Relaxed structures: AgGaSSe

In AgGaSSe, one Ag atom in 10 was replaced by Cd or Hg. All runs used one cell of 40 atoms, in which the atoms and the lattice relaxed.

AgGaSSe (I212121), relaxed in r2SCAN+SOC:
{"group": "I2_12_12_1", "cell": {"a": 5.763, "b": 5.984, "c": 10.706}, "sites": [["Ag", "4c", 0, 0.25, 0.6056], ["Ga", "4c", 0, 0.25, 0.1229], ["S", "4b", 0.25, 0.4535, 0], ["Se", "4a", 0.2267, 0, 0.25]]}

AgGaSSe (I212121), relaxed in HSE06:
{"group": "I2_12_12_1", "cell": {"a": 5.805, "b": 5.982, "c": 10.768}, "sites": [["Ag", "4c", 0, 0.25, 0.1097], ["Ga", "4c", 0, 0.25, 0.6218], ["S", "4b", 0.25, 0.4535, 0.5], ["Se", "4a", 0.2232, 0, 0.75]]}

Cd substituting for Ag in AgGaSSe (I212121), 1 in 10, relaxed in r2SCAN:
{"group": "C2", "cell": {"a": 18.355, "b": 10.848, "c": 13.033, "beta": 133.69}, "sites": [["Ag", "2a", 0, 0.0929, 0], ["Ag", "4c", 0.0998, 0.3065, 0.8998], ["Ag", "4c", 0.1009, 0.5904, 0.3983], ["Ag", "4c", 0.1998, 0.806, 0.2987], ["Ag", "4c", 0.2007, 0.0942, 0.8038], ["Cd", "2b", 0, 0.8141, 0.5], ["Ga", "2a", 0, 0.5774, 0], ["Ga", "2b", 0, 0.3225, 0.5], ["Ga", "4c", 0.0987, 0.0807, 0.3968], ["Ga", "4c", 0.0996, 0.8243, 0.9013], ["Ga", "4c", 0.1983, 0.3191, 0.2981], ["Ga", "4c", 0.2006, 0.5751, 0.799], ["S", "4c", 0.0326, 0.2005, 0.673], ["S", "4c", 0.0674, 0.6996, 0.7261], ["S", "4c", 0.1316, 0.6994, 0.0721], ["S", "4c", 0.1684, 0.1991, 0.1265], ["S", "4c", 0.2323, 0.2003, 0.4735], ["Se", "4c", 0.0462, 0.9506, 0.2054], ["Se", "4c", 0.0548, 0.4489, 0.1944], ["Se", "4c", 0.1449, 0.4493, 0.6031], ["Se", "4c", 0.1571, 0.9531, 0.5967], ["Se", "4c", 0.2459, 0.9495, 0.006]]}

Cd substituting for Ag in AgGaSSe (I212121), 1 in 10, relaxed in PBEsol:
{"group": "C2", "cell": {"a": 18.078, "b": 10.936, "c": 12.829, "beta": 133.83}, "sites": [["Ag", "2a", 0, 0.092, 0], ["Ag", "4c", 0.0997, 0.3073, 0.8995], ["Ag", "4c", 0.1006, 0.5907, 0.3989], ["Ag", "4c", 0.2, 0.8065, 0.2994], ["Ag", "4c", 0.2003, 0.0931, 0.8038], ["Cd", "2b", 0, 0.8151, 0.5], ["Ga", "2a", 0, 0.5774, 0], ["Ga", "2b", 0, 0.3226, 0.5], ["Ga", "4c", 0.0985, 0.0802, 0.3963], ["Ga", "4c", 0.0999, 0.8244, 0.9022], ["Ga", "4c", 0.1976, 0.319, 0.2977], ["Ga", "4c", 0.2011, 0.5752, 0.7992], ["S", "4c", 0.0354, 0.2006, 0.6774], ["S", "4c", 0.065, 0.6989, 0.7235], ["S", "4c", 0.1348, 0.6993, 0.0772], ["S", "4c", 0.1649, 0.1993, 0.1216], ["S", "4c", 0.2351, 0.1999, 0.4777], ["Se", "4c", 0.0477, 0.9502, 0.2038], ["Se", "4c", 0.0531, 0.4494, 0.1959], ["Se", "4c", 0.1465, 0.4492, 0.6019], ["Se", "4c", 0.1572, 0.9538, 0.5992], ["Se", "4c", 0.2474, 0.9494, 0.0049]]}

Cd substituting for Ag in AgGaSSe (I212121), 1 in 10, relaxed in HSE06:
{"group": "C2", "cell": {"a": 18.468, "b": 10.896, "c": 13.113, "beta": 133.99}, "sites": [["Ag", "2a", 0, 0.0896, 0], ["Ag", "4c", 0.0999, 0.311, 0.8994], ["Ag", "4c", 0.1005, 0.587, 0.399], ["Ag", "4c", 0.1993, 0.8097, 0.2986], ["Ag", "4c", 0.2006, 0.0895, 0.8034], ["Cd", "2b", 0, 0.8146, 0.5], ["Ga", "2a", 0, 0.578, 0], ["Ga", "2b", 0, 0.3212, 0.5], ["Ga", "4c", 0.0988, 0.0817, 0.3966], ["Ga", "4c", 0.0999, 0.8231, 0.9022], ["Ga", "4c", 0.1987, 0.3184, 0.2984], ["Ga", "4c", 0.2004, 0.5766, 0.7984], ["S", "4c", 0.0325, 0.2002, 0.6728], ["S", "4c", 0.0677, 0.7005, 0.7262], ["S", "4c", 0.1317, 0.6988, 0.0728], ["S", "4c", 0.1685, 0.2, 0.1268], ["S", "4c", 0.2323, 0.2004, 0.4731], ["Se", "4c", 0.0453, 0.9511, 0.2057], ["Se", "4c", 0.0559, 0.4491, 0.1944], ["Se", "4c", 0.1444, 0.4487, 0.604], ["Se", "4c", 0.1568, 0.9525, 0.5951], ["Se", "4c", 0.2452, 0.9501, 0.0072]]}

Hg substituting for Ag in AgGaSSe (I212121), 1 in 10, relaxed in r2SCAN:
{"group": "C2", "cell": {"a": 18.394, "b": 10.709, "c": 13.117, "beta": 133.55}, "sites": [["Ag", "2a", 0, 0.0933, 0], ["Ag", "4c", 0.1021, 0.3045, 0.9], ["Ag", "4c", 0.1024, 0.5897, 0.4002], ["Ag", "4c", 0.2005, 0.0952, 0.8052], ["Ag", "4c", 0.201, 0.8066, 0.3051], ["Ga", "2a", 0, 0.5771, 0], ["Ga", "2b", 0, 0.3236, 0.5], ["Ga", "4c", 0.0999, 0.08, 0.3982], ["Ga", "4c", 0.1002, 0.8215, 0.9057], ["Ga", "4c", 0.1975, 0.323, 0.2959], ["Ga", "4c", 0.2009, 0.5759, 0.8016], ["Hg", "2b", 0, 0.8052, 0.5], ["S", "4c", 0.031, 0.201, 0.6711], ["S", "4c", 0.0698, 0.6934, 0.7383], ["S", "4c", 0.1325, 0.7009, 0.0783], ["S", "4c", 0.1687, 0.2004, 0.1266], ["S", "4c", 0.2312, 0.2015, 0.4689], ["Se", "4c", 0.0456, 0.951, 0.2053], ["Se", "4c", 0.0518, 0.4485, 0.1919], ["Se", "4c", 0.1454, 0.4506, 0.6056], ["Se", "4c", 0.1601, 0.9579, 0.5995], ["Se", "4c", 0.2437, 0.9487, 0.0045]]}

Hg substituting for Ag in AgGaSSe (I212121), 1 in 10, relaxed in PBEsol:
{"group": "C2", "cell": {"a": 18.097, "b": 10.874, "c": 12.868, "beta": 133.77}, "sites": [["Ag", "2a", 0, 0.092, 0], ["Ag", "4c", 0.1015, 0.3057, 0.9002], ["Ag", "4c", 0.1015, 0.5894, 0.3991], ["Ag", "4c", 0.2003, 0.8069, 0.3027], ["Ag", "4c", 0.2006, 0.0943, 0.8057], ["Ga", "2a", 0, 0.577, 0], ["Ga", "2b", 0, 0.3233, 0.5], ["Ga", "4c", 0.0997, 0.0804, 0.3976], ["Ga", "4c", 0.0998, 0.8224, 0.9038], ["Ga", "4c", 0.1972, 0.3212, 0.296], ["Ga", "4c", 0.2008, 0.5751, 0.8002], ["Hg", "2b", 0, 0.8131, 0.5], ["S", "4c", 0.0344, 0.2008, 0.676], ["S", "4c", 0.0659, 0.6957, 0.7288], ["S", "4c", 0.1352, 0.7, 0.0806], ["S", "4c", 0.1654, 0.1993, 0.1218], ["S", "4c", 0.2349, 0.201, 0.475], ["Se", "4c", 0.0474, 0.9508, 0.2041], ["Se", "4c", 0.051, 0.4485, 0.1939], ["Se", "4c", 0.1467, 0.4496, 0.6029], ["Se", "4c", 0.1593, 0.9573, 0.6016], ["Se", "4c", 0.2459, 0.9487, 0.0038]]}

Hg substituting for Ag in AgGaSSe (I212121), 1 in 10, relaxed in r2SCAN+SOC:
{"group": "C2", "cell": {"a": 18.38, "b": 10.727, "c": 13.097, "beta": 133.56}, "sites": [["Ag", "2a", 0, 0.0931, 0], ["Ag", "4c", 0.1019, 0.3045, 0.9001], ["Ag", "4c", 0.1021, 0.5899, 0.3999], ["Ag", "4c", 0.2005, 0.0953, 0.8054], ["Ag", "4c", 0.2009, 0.8062, 0.3045], ["Ga", "2a", 0, 0.577, 0], ["Ga", "2b", 0, 0.3235, 0.5], ["Ga", "4c", 0.0999, 0.08, 0.3981], ["Ga", "4c", 0.1001, 0.8216, 0.905], ["Ga", "4c", 0.1975, 0.3227, 0.296], ["Ga", "4c", 0.2008, 0.5758, 0.8011], ["Hg", "2b", 0, 0.8076, 0.5], ["S", "4c", 0.0311, 0.2009, 0.6713], ["S", "4c", 0.0695, 0.6943, 0.7365], ["S", "4c", 0.1324, 0.7007, 0.0778], ["S", "4c", 0.1686, 0.2001, 0.1265], ["S", "4c", 0.2314, 0.2014, 0.4693], ["Se", "4c", 0.0457, 0.9508, 0.2054], ["Se", "4c", 0.052, 0.4485, 0.1921], ["Se", "4c", 0.1454, 0.4503, 0.6053], ["Se", "4c", 0.16, 0.9577, 0.5996], ["Se", "4c", 0.244, 0.9487, 0.0047]]}

Hg substituting for Ag in AgGaSSe (I212121), 1 in 10, relaxed in HSE06:
{"group": "C2", "cell": {"a": 18.506, "b": 10.784, "c": 13.182, "beta": 133.9}, "sites": [["Ag", "2a", 0, 0.0892, 0], ["Ag", "4c", 0.1015, 0.3095, 0.9001], ["Ag", "4c", 0.1018, 0.5865, 0.4004], ["Ag", "4c", 0.2004, 0.0905, 0.8039], ["Ag", "4c", 0.2008, 0.8103, 0.3041], ["Ga", "2a", 0, 0.578, 0], ["Ga", "2b", 0, 0.3221, 0.5], ["Ga", "4c", 0.0997, 0.0812, 0.3977], ["Ga", "4c", 0.1004, 0.8206, 0.9055], ["Ga", "4c", 0.1979, 0.3214, 0.2964], ["Ga", "4c", 0.2009, 0.577, 0.8011], ["Hg", "2b", 0, 0.8085, 0.5], ["S", "4c", 0.0313, 0.2009, 0.6715], ["S", "4c", 0.0698, 0.6953, 0.7364], ["S", "4c", 0.1324, 0.7002, 0.0776], ["S", "4c", 0.1687, 0.2005, 0.1268], ["S", "4c", 0.2314, 0.2014, 0.4695], ["Se", "4c", 0.0449, 0.9509, 0.2058], ["Se", "4c", 0.0534, 0.449, 0.1922], ["Se", "4c", 0.1446, 0.4502, 0.606], ["Se", "4c", 0.1595, 0.9565, 0.5975], ["Se", "4c", 0.2434, 0.9492, 0.0054]]}
